Relaxed structures: In2CrAlO6

The amount of F in In2CrAlO6 was varied, by putting it in place of one O atom (site 2 of 2) in cells of 20 and 10 atoms. In each cell the atoms and the lattice relaxed.

F substituting for O (site 2 of 2) in In2CrAlO6 (R3), 8.33% F, spin-polarized, relaxed in PBEsol:
20
Lattice="5.2562 -0.0158 0.0277 -2.6417 4.5506 -0.0121 0.0408 3.0319 9.021" pbc="T T T"
In 5.247 -0.004 0.03
O 4.196 1.758 0.632
O 1.526 2.802 0.617
O -0.606 4.507 0.639
Al 2.543 1.549 1.522
In -0.054 2.92 2.267
O 1.182 1.25 2.846
F 1.022 4.833 2.766
O 3.181 2.867 2.879
Cr 2.732 4.516 3.911
In 2.658 1.567 4.657
O -0.981 4.318 5.133
O 2.093 6.035 5.114
O 1.657 3.345 5.153
Al 0.035 3.041 6.085
In 2.651 4.549 6.835
O 3.754 2.803 7.347
O -1.656 6.386 7.328
O 0.594 4.471 7.361
Cr 0.006 6.077 8.35

F substituting for O (site 2 of 2) in In2CrAlO6 (R3), 8.33% F, spin-polarized, relaxed in r2SCAN:
20
Lattice="5.2687 -0.0257 0.086 -2.6566 4.53 -0.0352 0.1343 3.0272 9.212" pbc="T T T"
O 4.195 1.708 0.699
O 1.531 2.799 0.67
O -0.661 4.473 0.652
Al 2.528 1.522 1.591
In -0.077 2.888 2.22
F 0.802 4.772 2.78
O 1.154 1.334 2.882
O 3.237 2.81 2.965
Cr 2.751 4.515 4.008
In 2.752 1.558 4.731
O 1.765 3.291 5.339
O -0.805 4.342 5.348
O 2.14 6.038 5.306
Al 0.142 3.04 6.241
In 2.774 4.525 6.923
O -1.586 6.342 7.502
O 3.864 2.819 7.589
O 0.753 4.445 7.583
Cr 0.097 6.051 8.526
In 0.125 3.032 9.172

F substituting for O (site 2 of 2) in In2CrAlO6 (R3), 8.33% F, spin-polarized, relaxed in HISS:
20
Lattice="5.2242 -0.0267 0.0912 -2.6352 4.4991 -0.0308 0.1421 3.0203 9.2416" pbc="T T T"
O 4.172 1.678 0.708
O 1.525 2.798 0.676
O -0.676 4.434 0.663
Al 2.501 1.51 1.601
In -0.081 2.862 2.19
F 0.752 4.71 2.798
O 1.135 1.358 2.875
O 3.24 2.753 2.981
Cr 2.723 4.488 4.016
In 2.736 1.564 4.733
O 1.77 3.255 5.385
O -0.759 4.356 5.409
O 2.103 6.017 5.355
Al 0.149 3.032 6.27
In 2.761 4.512 6.919
O -1.575 6.296 7.546
O 3.831 2.835 7.632
O 0.781 4.431 7.632
Cr 0.106 6.023 8.557
In 0.134 3.025 9.171

F substituting for O (site 2 of 2) in In2CrAlO6 (R3), 16.7% F, spin-polarized, relaxed in PBEsol:
10
Lattice="2.6241 4.5088 0.0922 5.3523 -0.0603 0.1699 -2.8093 -1.4898 -4.7197" pbc="T T T"
In 2.585 -1.488 -4.484
O 1.505 0.236 -3.914
O 1.912 2.977 -3.912
O 4.23 1.278 -3.769
Al -0.171 0.034 -3.055
In 2.535 1.355 -2.301
F 3.427 3.271 -1.723
O 3.778 -0.231 -1.605
O 0.551 1.354 -1.636
Cr 5.369 2.975 -0.473

F substituting for O (site 2 of 2) in In2CrAlO6 (R3), 16.7% F, spin-polarized, relaxed in r2SCAN:
10
Lattice="2.6167 4.4912 0.1159 5.359 -0.0728 0.2179 -2.8484 -1.4794 -4.8204" pbc="T T T"
In -2.792 -1.42 -4.793
O 1.484 0.194 -3.938
O 1.848 2.974 -3.935
O 4.27 1.293 -3.734
Al -0.197 0.03 -3.09
In 2.522 1.341 -2.391
F 3.308 3.234 -1.727
O 3.756 -0.186 -1.606
O 0.585 1.32 -1.642
Cr 5.348 2.963 -0.455

F substituting for O (site 2 of 2) in In2CrAlO6 (R3), 16.7% F, spin-polarized, relaxed in HSE06:
10
Lattice="2.6104 4.4906 0.1281 5.3421 -0.0701 0.2208 -2.842 -1.4912 -4.8479" pbc="T T T"
In -2.783 -1.423 -4.823
O 1.483 0.177 -3.947
O 1.834 2.967 -3.937
O 4.267 1.302 -3.74
Al -0.202 0.024 -3.1
In 2.51 1.337 -2.421
F 3.29 3.213 -1.716
O 3.734 -0.176 -1.625
O 0.594 1.3 -1.641
Cr 5.334 2.961 -0.455

F substituting for O (site 2 of 2) in In2CrAlO6 (R3), 16.7% F, spin-polarized, relaxed in HISS:
10
Lattice="2.5966 4.4796 0.1163 5.3041 -0.0641 0.1928 -2.8004 -1.4917 -4.8106" pbc="T T T"
In -2.756 -1.424 -4.803
O 1.493 0.166 -3.931
O 1.828 2.961 -3.916
O 4.254 1.314 -3.739
Al -0.186 0.028 -3.087
In 2.508 1.342 -2.431
F 3.284 3.193 -1.7
O 3.727 -0.158 -1.629
O 0.617 1.281 -1.64
Cr 5.299 2.953 -0.492
